Relaxed structures: Ti3Se4

In Ti3Se4, one Se atom in 16 (6-fold site) was replaced by C or N. All runs used one cell of 28 atoms, in which the atoms and the lattice relaxed.

Ti3Se4 (P63/m), relaxed in r2SCAN+D3(BJ)-ATM (our DFT code):
{"group": "P6_3/m", "cell": {"a": 9.833, "c": 3.562}, "sites": [["Se", "2c", "1/3", "2/3", 0.25], ["Se", "6h", 0.049, 0.6982, 0.75], ["Ti", "6h", 0.1313, 0.4891, 0.75]]}

Ti3Se4 (P63/m), relaxed in HSE06 (our DFT code):
{"group": "P6_3/m", "cell": {"a": 9.813, "c": 3.547}, "sites": [["Se", "2c", "1/3", "2/3", 0.25], ["Se", "6h", 0.0489, 0.6981, 0.75], ["Ti", "6h", 0.1319, 0.4903, 0.75]]}

Ti3Se4 (P63/m), relaxed in LDA (CP2K):
{"group": "P6_3/m", "cell": {"a": 9.719, "c": 3.476}, "sites": [["Se", "2c", "1/3", "2/3", 0.25], ["Se", "6h", 0.0517, 0.7007, 0.75], ["Ti", "6h", 0.1297, 0.4886, 0.75]]}

C substituting for Se (6-fold site) in Ti3Se4 (P63/m), 1 in 16, relaxed in r2SCAN (our DFT code):
{"group": "P-6", "cell": {"a": 9.797, "c": 7.094}, "sites": [["C", "1f", "2/3", "1/3", 0.5], ["Se", "1e", "2/3", "1/3", 0], ["Se", "2h", "1/3", "2/3", 0.2488], ["Se", "3j", 0.0358, 0.6747, 0], ["Se", "3k", 0.0463, 0.6942, 0.5], ["Se", "6l", 0.3439, 0.0498, 0.2524], ["Ti", "3j", 0.1326, 0.4798, 0], ["Ti", "3k", 0.1324, 0.4868, 0.5], ["Ti", "6l", 0.51, 0.3606, 0.2846]]}

C substituting for Se (6-fold site) in Ti3Se4 (P63/m), 1 in 16, relaxed in PBEsol (our DFT code):
{"group": "P-6", "cell": {"a": 9.692, "c": 6.941}, "sites": [["C", "1f", "2/3", "1/3", 0.5], ["Se", "1e", "2/3", "1/3", 0], ["Se", "2h", "1/3", "2/3", 0.2484], ["Se", "3j", 0.0368, 0.6787, 0], ["Se", "3k", 0.0492, 0.6981, 0.5], ["Se", "6l", 0.3425, 0.0535, 0.2518], ["Ti", "3j", 0.1304, 0.4798, 0], ["Ti", "3k", 0.1304, 0.4863, 0.5], ["Ti", "6l", 0.51, 0.3635, 0.283]]}

C substituting for Se (6-fold site) in Ti3Se4 (P63/m), 1 in 16, relaxed in r2SCAN+D3(BJ)-ATM (our DFT code):
{"group": "P-6", "cell": {"a": 9.738, "c": 7.058}, "sites": [["C", "1b", 0, 0, 0.5], ["Se", "1a", 0, 0, 0], ["Se", "2i", "2/3", "1/3", 0.2487], ["Se", "3j", 0.3691, 0.3427, 0], ["Se", "3k", 0.3799, 0.3626, 0.5], ["Se", "6l", 0.0415, 0.3246, 0.2521], ["Ti", "3j", 0.4653, 0.1459, 0], ["Ti", "3k", 0.4651, 0.1532, 0.5], ["Ti", "6l", 0.1847, 0.1567, 0.2843]]}

C substituting for Se (6-fold site) in Ti3Se4 (P63/m), 1 in 16, relaxed in HSE06 (our DFT code):
{"group": "P-6", "cell": {"a": 9.719, "c": 7.046}, "sites": [["C", "1f", "2/3", "1/3", 0.5], ["Se", "1e", "2/3", "1/3", 0], ["Se", "2h", "1/3", "2/3", 0.2488], ["Se", "3j", 0.036, 0.6761, 0], ["Se", "3k", 0.0465, 0.6956, 0.5], ["Se", "6l", 0.3421, 0.0497, 0.2519], ["Ti", "3j", 0.1336, 0.4812, 0], ["Ti", "3k", 0.1315, 0.4871, 0.5], ["Ti", "6l", 0.5109, 0.3614, 0.285]]}

C substituting for Se (6-fold site) in Ti3Se4 (P63/m), 1 in 16, relaxed in LDA (CP2K):
{"group": "P-6", "cell": {"a": 9.617, "c": 6.893}, "sites": [["C", "1f", "2/3", "1/3", 0.5], ["Se", "1e", "2/3", "1/3", 0], ["Se", "2h", "1/3", "2/3", 0.2485], ["Se", "3j", 0.0365, 0.6784, 0], ["Se", "3k", 0.0489, 0.6976, 0.5], ["Se", "6l", 0.3424, 0.0534, 0.2519], ["Ti", "3j", 0.1305, 0.479, 0], ["Ti", "3k", 0.1308, 0.4857, 0.5], ["Ti", "6l", 0.5096, 0.363, 0.2828]]}

N substituting for Se (6-fold site) in Ti3Se4 (P63/m), 1 in 16, relaxed in r2SCAN (our DFT code):
{"group": "P-6", "cell": {"a": 9.785, "c": 7.052}, "sites": [["N", "1f", "2/3", "1/3", 0.5], ["Se", "1e", "2/3", "1/3", 0], ["Se", "2h", "1/3", "2/3", 0.248], ["Se", "3j", 0.034, 0.6739, 0], ["Se", "3k", 0.0465, 0.6948, 0.5], ["Se", "6l", 0.3434, 0.0508, 0.2533], ["Ti", "3j", 0.1316, 0.4792, 0], ["Ti", "3k", 0.1314, 0.4868, 0.5], ["Ti", "6l", 0.5107, 0.3615, 0.2851]]}

N substituting for Se (6-fold site) in Ti3Se4 (P63/m), 1 in 16, relaxed in PBEsol (our DFT code):
{"group": "P-6", "cell": {"a": 9.678, "c": 6.903}, "sites": [["N", "1b", 0, 0, 0.5], ["Se", "1a", 0, 0, 0], ["Se", "2i", "2/3", "1/3", 0.2477], ["Se", "3j", 0.3685, 0.3444, 0], ["Se", "3k", 0.3829, 0.3654, 0.5], ["Se", "6l", 0.046, 0.3247, 0.2528], ["Ti", "3j", 0.4629, 0.1456, 0], ["Ti", "3k", 0.463, 0.1529, 0.5], ["Ti", "6l", 0.1869, 0.1561, 0.2838]]}

N substituting for Se (6-fold site) in Ti3Se4 (P63/m), 1 in 16, relaxed in r2SCAN+D3(BJ)-ATM (our DFT code):
{"group": "P-6", "cell": {"a": 9.725, "c": 7.016}, "sites": [["N", "1f", "2/3", "1/3", 0.5], ["Se", "1e", "2/3", "1/3", 0], ["Se", "2h", "1/3", "2/3", 0.2481], ["Se", "3j", 0.0341, 0.6753, 0], ["Se", "3k", 0.0469, 0.6965, 0.5], ["Se", "6l", 0.3416, 0.0513, 0.253], ["Ti", "3j", 0.1314, 0.4788, 0], ["Ti", "3k", 0.1308, 0.4864, 0.5], ["Ti", "6l", 0.5107, 0.3623, 0.2847]]}

N substituting for Se (6-fold site) in Ti3Se4 (P63/m), 1 in 16, relaxed in HSE06 (our DFT code):
{"group": "P-6", "cell": {"a": 9.705, "c": 7.003}, "sites": [["N", "1b", 0, 0, 0.5], ["Se", "1a", 0, 0, 0], ["Se", "2i", "2/3", "1/3", 0.2479], ["Se", "3j", 0.3679, 0.3417, 0], ["Se", "3k", 0.38, 0.3629, 0.5], ["Se", "6l", 0.0429, 0.3256, 0.2529], ["Ti", "3j", 0.4646, 0.1463, 0], ["Ti", "3k", 0.4643, 0.1543, 0.5], ["Ti", "6l", 0.1837, 0.1546, 0.2862]]}

N substituting for Se (6-fold site) in Ti3Se4 (P63/m), 1 in 16, relaxed in LDA (CP2K):
{"group": "P-6", "cell": {"a": 9.607, "c": 6.854}, "sites": [["N", "1e", "2/3", "1/3", 0], ["Se", "1f", "2/3", "1/3", 0.5], ["Se", "2h", "1/3", "2/3", 0.2522], ["Se", "3j", 0.0493, 0.3512, 0], ["Se", "3k", 0.035, 0.3574, 0.5], ["Se", "6l", 0.342, 0.2876, 0.2472], ["Ti", "3j", 0.13, 0.6444, 0], ["Ti", "3k", 0.1297, 0.6513, 0.5], ["Ti", "6l", 0.5103, 0.1467, 0.2164]]}
